Relaxed structures: CdSnO3

Biaxial strain was applied to CdSnO3 in the (0001) plane. Positive strain is tensile. Indices refer to the conventional cell of the ordered crystal (R-3). The atoms and the rest of the lattice relaxed, so that the only stress is the imposed one.

CdSnO3 (R-3), -0.5% biaxial strain in the (0001) plane, relaxed in PBEsol (VASP):
{"group": "R-3", "cell": {"a": 5.466, "c": 15.076}, "sites": [["Cd", "6c", 0, 0, 0.3655], ["O", "18f", 0.0211, 0.3849, 0.4229], ["Sn", "6c", 0, 0, 0.154]]}

CdSnO3 (R-3), -1% biaxial strain in the (0001) plane, relaxed in PBEsol (VASP):
{"group": "R-3", "cell": {"a": 5.438, "c": 15.162}, "sites": [["Cd", "6c", 0, 0, 0.3647], ["O", "18f", 0.0211, 0.6364, 0.423], ["Sn", "6c", 0, 0, 0.1542]]}

CdSnO3 (R-3), -1.5% biaxial strain in the (0001) plane, relaxed in PBEsol (VASP):
{"group": "R-3", "cell": {"a": 5.411, "c": 15.248}, "sites": [["Cd", "6c", 0, 0, 0.3639], ["O", "18f", 0.021, 0.6367, 0.4231], ["Sn", "6c", 0, 0, 0.1544]]}

CdSnO3 (R-3), -1.5% biaxial strain in the (0001) plane, other dimensions held, relaxed in PBEsol (VASP):
{"group": "R-3", "cell": {"a": 5.411, "c": 14.993}, "sites": [["Cd", "6c", 0, 0, 0.3652], ["O", "18f", 0.0214, 0.6362, 0.4224], ["Sn", "6c", 0, 0, 0.1538]]}
